Relaxed structures: NaLiS2

In NaLiS2, every S atom was replaced by O, Se or Te. Each began in the structure of NaLiS2, and the atoms and the lattice relaxed within its symmetry.

NaLiS2 (P63/mmc), unstable to distortion according to a learned potential, relaxed in r2SCAN (our DFT code):
{"group": "P6_3/mmc", "cell": {"a": 4.307, "c": 9.601}, "sites": [["Li", "2a", 0, 0, 0], ["Na", "2c", "1/3", "2/3", 0.25], ["S", "4f", "1/3", "2/3", 0.6365]]}

NaLiS2 (P63/mmc), unstable to distortion according to a learned potential, relaxed in LDA (SIESTA):
{"group": "P6_3/mmc", "cell": {"a": 4.22, "c": 9.264}, "sites": [["Li", "2a", 0, 0, 0], ["Na", "2c", "1/3", "2/3", 0.25], ["S", "4f", "1/3", "2/3", 0.6309]]}

NaLiO2 (P63/mmc), unstable to distortion according to a learned potential, relaxed in PBEsol (our DFT code):
{"group": "P6_3/mmc", "cell": {"a": 3.57, "c": 7.489}, "sites": [["Li", "2a", 0, 0, 0], ["Na", "2c", "1/3", "2/3", 0.25], ["O", "4f", "1/3", "2/3", 0.646]]}

NaLiSe2 (P63/mmc), unstable to distortion according to a learned potential, relaxed in r2SCAN (our DFT code):
{"group": "P6_3/mmc", "cell": {"a": 4.487, "c": 10.226}, "sites": [["Li", "2a", 0, 0, 0], ["Na", "2c", "1/3", "2/3", 0.25], ["Se", "4f", "1/3", "2/3", 0.6291]]}

NaLiTe2 (P63/mmc), unstable to distortion according to a learned potential, relaxed in r2SCAN (our DFT code):
{"group": "P6_3/mmc", "cell": {"a": 4.832, "c": 11.362}, "sites": [["Li", "2a", 0, 0, 0], ["Na", "2c", "1/3", "2/3", 0.25], ["Te", "4f", "1/3", "2/3", 0.624]]}

NaLiTe2 (P63/mmc), unstable to distortion according to a learned potential, relaxed in LDA (SIESTA):
{"group": "P6_3/mmc", "cell": {"a": 4.69, "c": 11.079}, "sites": [["Li", "2a", 0, 0, 0], ["Na", "2c", "1/3", "2/3", 0.25], ["Te", "4f", "1/3", "2/3", 0.6179]]}

NaLiSe2 (P63/mmc), held on the lattice of NaLiS2, relaxed in r2SCAN (our DFT code):
{"group": "P6_3/mmc", "cell": {"a": 4.307, "c": 9.601}, "sites": [["Li", "2a", 0, 0, 0], ["Na", "2c", "1/3", "2/3", 0.25], ["Se", "4f", "1/3", "2/3", 0.6228]]}
